Computed properties of Ag2CdGeS2Te2 (Fmm2)

Ag2CdGeS2Te2 was derived from Ag2CdSnS2Te2 (Fmm2) by replacing Sn by Ti, then replacing Ti by Ge.

How was it computed?
r2SCAN: meta-GGA DFT (our DFT code), gave the structure
HSE06: hybrid DFT (our DFT code), relaxed for itself
PBEsol: plane-wave DFT (our DFT code), relaxed for itself

Computing times, on virtual CPUs of a shared AMD EPYC server
Method | k-points | One run
r2SCAN (our DFT code) | 7×7×7 | 3.2 min on 1 CPU
PBEsol (our DFT code) | 7×7×7 | 1.9 min on 1 CPU
r2SCAN+rVV10 (VASP) | 7×7×7 | not given
HSE06 (our DFT code) | 7×7×7 | 81 s on 12 CPUs
HISS (our DFT code) | 7×7×7 | 2.5 min on 12 CPUs
One run is the wall time to compute the 8-atom cell from scratch, at fixed geometry with those k-points, plus any analysis of its bands, orbitals and charges, which differs between methods.

Spin-orbit coupling is left out of the properties listed below, though the crystal holds Te. The formation energy's elemental references include the S8 molecule. The density of states is a broadened average over interpolated bands, and can be 20% or more from the value at the Fermi level itself.

What does the calculation predict?
Band gap (eV): r2SCAN gives 0.03, HSE06 gives 0.51, PBEsol gives 0.00
Formation energy (eV/atom): r2SCAN gives −0.293, HSE06 gives −0.317, PBEsol gives −0.193
Volume per atom (Å³): r2SCAN gives 27.36, HSE06 gives 27.59, PBEsol gives 26.44
Density of states at E_F (states/eV per atom): PBEsol gives 0.07
Highest phonon at Γ (cm⁻¹): r2SCAN gives 322, HSE06 gives 337, PBEsol gives 313

The hybrid HISS in our DFT code disagrees on the band gap, giving 0.89 eV.

What is known of its stability?
At 0 K, r2SCAN finds no imaginary vibration at the zone centre.

Where are the atoms?
The crystal is orthorhombic (Fmm2). Its primitive cell in POSCAR format:
Ag2CdGeS2Te2
1.0
0 4.3613 6.0465
4.1495 0 6.0465
4.1495 4.3613 0
S Ag Cd Ge Te
2 2 1 1 2
Direct
0.6141 0.1722 0.3859
0.1722 0.6141 0.8278
0.4973 0.4973 0.0027
0.9973 0.9973 0.5027
0.7852 0.7852 0.2148
0.2818 0.2818 0.7182
0.3869 0.9171 0.0829
0.9171 0.3869 0.6132